Relaxed structures: Pb2ZrTiO6

Biaxial strain was applied to Pb2ZrTiO6 in the (010) plane. Positive strain is tensile. Indices refer to the conventional cell of the ordered crystal (Pmm2). On the tetragonal axes of the simpler crystal in which Ti and Zr aren't told apart, (010) is of the type {100}. The atoms and the rest of the lattice relaxed, so that the only stress is the imposed one.

Pb2ZrTiO6 (Pmm2), +0.5% biaxial strain in the (010) plane, relaxed in PBEsol (ABINIT):
{"group": "Pmm2", "cell": {"a": 4.028, "b": 7.906, "c": 4.286}, "sites": [["O", "1a", 0, 0, 0.5772], ["O", "1b", 0, 0.5, 0.5617], ["O", "1c", 0.5, 0, 0.0319], ["O", "1d", 0.5, 0.5, 0.0679], ["O", "2h", 0.5, 0.2619, 0.5731], ["Pb", "2g", 0, 0.2591, 0.9306], ["Ti", "1d", 0.5, 0.5, 0.4775], ["Zr", "1c", 0.5, 0, 0.4904]]}

Pb2ZrTiO6 (Pmm2), +1% biaxial strain in the (010) plane, relaxed in PBEsol (ABINIT):
{"group": "Pmm2", "cell": {"a": 4.048, "b": 7.878, "c": 4.308}, "sites": [["O", "1a", 0, 0, 0.5753], ["O", "1b", 0, 0.5, 0.5617], ["O", "1c", 0.5, 0, 0.0333], ["O", "1d", 0.5, 0.5, 0.07], ["O", "2h", 0.5, 0.2619, 0.5753], ["Pb", "2g", 0, 0.259, 0.9284], ["Ti", "1d", 0.5, 0.5, 0.4769], ["Zr", "1c", 0.5, 0, 0.4893]]}

Pb2ZrTiO6 (Pmm2), +1.5% biaxial strain in the (010) plane, relaxed in PBEsol (ABINIT):
{"group": "Pmm2", "cell": {"a": 4.068, "b": 7.853, "c": 4.329}, "sites": [["O", "1a", 0, 0, 0.5736], ["O", "1b", 0, 0.5, 0.5616], ["O", "1c", 0.5, 0, 0.0347], ["O", "1d", 0.5, 0.5, 0.0722], ["O", "2h", 0.5, 0.2619, 0.5775], ["Pb", "2g", 0, 0.2588, 0.9262], ["Ti", "1d", 0.5, 0.5, 0.4762], ["Zr", "1c", 0.5, 0, 0.4882]]}

Pb2ZrTiO6 (Pmm2), +1.5% biaxial strain in the (010) plane, other dimensions held, relaxed in PBEsol (ABINIT):
{"group": "Pmm2", "cell": {"a": 4.068, "b": 7.933, "c": 4.329}, "sites": [["O", "1a", 0, 0, 0.5752], ["O", "1b", 0, 0.5, 0.5637], ["O", "1c", 0.5, 0, 0.0362], ["O", "1d", 0.5, 0.5, 0.0738], ["O", "2h", 0.5, 0.2618, 0.5752], ["Pb", "2g", 0, 0.2589, 0.9238], ["Ti", "1d", 0.5, 0.5, 0.4773], ["Zr", "1c", 0.5, 0, 0.4896]]}
